Relaxed structures: RbKRe4As4

Biaxial strain was applied to RbKRe4As4 in the (010) plane. Positive strain is tensile. Indices refer to the conventional cell of the ordered crystal (C2/m). On the tetragonal axes of the simpler crystal in which K and Rb aren't told apart, (010) is of the type {100}. The atoms and the rest of the lattice relaxed, so that the only stress is the imposed one.

RbKRe4As4 (C2/m), +0.5% biaxial strain in the (010) plane, relaxed in LDA (VASP):
{"group": "C2/m", "cell": {"a": 15.171, "b": 3.94, "c": 7.325, "beta": 102.11}, "sites": [["As", "4i", 0.1374, 0.5, 0.8101], ["As", "4i", 0.1386, 0.5, 0.3061], ["K", "2a", 0, 0, 0], ["Rb", "2c", 0, 0, 0.5], ["Re", "4i", 0.2458, 0, 0.8868], ["Re", "4i", 0.2474, 0, 0.3864]]}

RbKRe4As4 (C2/m), +1% biaxial strain in the (010) plane, relaxed in LDA (VASP):
{"group": "C2/m", "cell": {"a": 15.246, "b": 3.924, "c": 7.361, "beta": 102.11}, "sites": [["As", "4i", 0.1379, 0.5, 0.8104], ["As", "4i", 0.139, 0.5, 0.3065], ["K", "2a", 0, 0, 0], ["Rb", "2c", 0, 0, 0.5], ["Re", "4i", 0.2461, 0, 0.8867], ["Re", "4i", 0.2477, 0, 0.3864]]}

RbKRe4As4 (C2/m), +1.5% biaxial strain in the (010) plane, relaxed in LDA (VASP):
{"group": "C2/m", "cell": {"a": 15.322, "b": 3.908, "c": 7.398, "beta": 102.11}, "sites": [["As", "4i", 0.1383, 0.5, 0.811], ["As", "4i", 0.1395, 0.5, 0.3071], ["K", "2a", 0, 0, 0], ["Rb", "2c", 0, 0, 0.5], ["Re", "4i", 0.2465, 0, 0.8866], ["Re", "4i", 0.248, 0, 0.3863]]}

RbKRe4As4 (C2/m), +1.5% biaxial strain in the (010) plane, other dimensions held, relaxed in LDA (VASP):
{"group": "C2/m", "cell": {"a": 15.322, "b": 3.955, "c": 7.398, "beta": 102.11}, "sites": [["As", "4i", 0.1391, 0.5, 0.81], ["As", "4i", 0.1402, 0.5, 0.3064], ["K", "2a", 0, 0, 0], ["Rb", "2c", 0, 0, 0.5], ["Re", "4i", 0.246, 0, 0.8874], ["Re", "4i", 0.2475, 0, 0.3871]]}
